Orthorhombic Ir3Co5 from first principles

The starting structure is that of Co (Fm-3m), with 3/8 of the Co replaced by Ir in one ordered arrangement.

Method
The geometry is from PBEsol (GPAW, 650 eV cutoff) under symmetry constraints. Single-point runs followed with r2SCAN+rVV10 (VASP). Values from the machine-learned potential PET-OMat-S follow a separate relaxation.

Computing times, on virtual CPUs of a shared server
Method | k-points | One run
PBEsol (GPAW) | 9×9×7 | 7.4 min on 8 CPUs
r2SCAN+rVV10 (VASP) | 9×9×7 | not given
PET-OMat-S | n/a | under 1 s on 1 CPU
One run is the wall time to compute the 8-atom cell from scratch, at fixed geometry with those k-points, plus any analysis of its bands, orbitals and charges, which differs between methods.

The density of states is a broadened average over interpolated bands, and can be 20% or more from the value at the Fermi level itself. The spins were started parallel, and another order may lie lower.

Structure
The crystal is orthorhombic (Cmm2). Its primitive cell in JSON:
{"lattice_angstrom": [[2.587, -3.6078, 0.0], [2.587, 3.6078, 0.0], [0.0, 0.0, 5.0956]], "species": ["Co", "Co", "Co", "Co", "Co", "Ir", "Ir", "Ir"], "fractional": [[0.5, 0.5, 0.7406], [0.0, 0.5, 0.4956], [0.5, 0.0, 0.4956], [0.0, 0.0, 0.2568], [0.5, 0.5, 0.2607], [0.0, 0.5, 0.0055], [0.5, 0.0, 0.0055], [0.0, 0.0, 0.7399]]}

Properties
Formation energy (eV/atom): PBEsol gives 0.050, PET-OMat-S gives 0.043
Spin moment per atom (μB): PBEsol gives 0.86, r2SCAN+rVV10 gives 1.29
Volume per atom (Å³): PBEsol gives 11.89, PET-OMat-S gives 12.33
Bulk modulus (GPa): PET-OMat-S gives 166
Density of states at E_F (states/eV per atom): PBEsol gives 1.40, r2SCAN+rVV10 gives 1.08

It has no band gap in PBEsol, and the states at the Fermi level are mainly Co d and Ir d.

Stability
At 0 K, PET-OMat-S finds no imaginary vibration in a supercell of 64 atoms. In PBEsol it is unstable against its elements.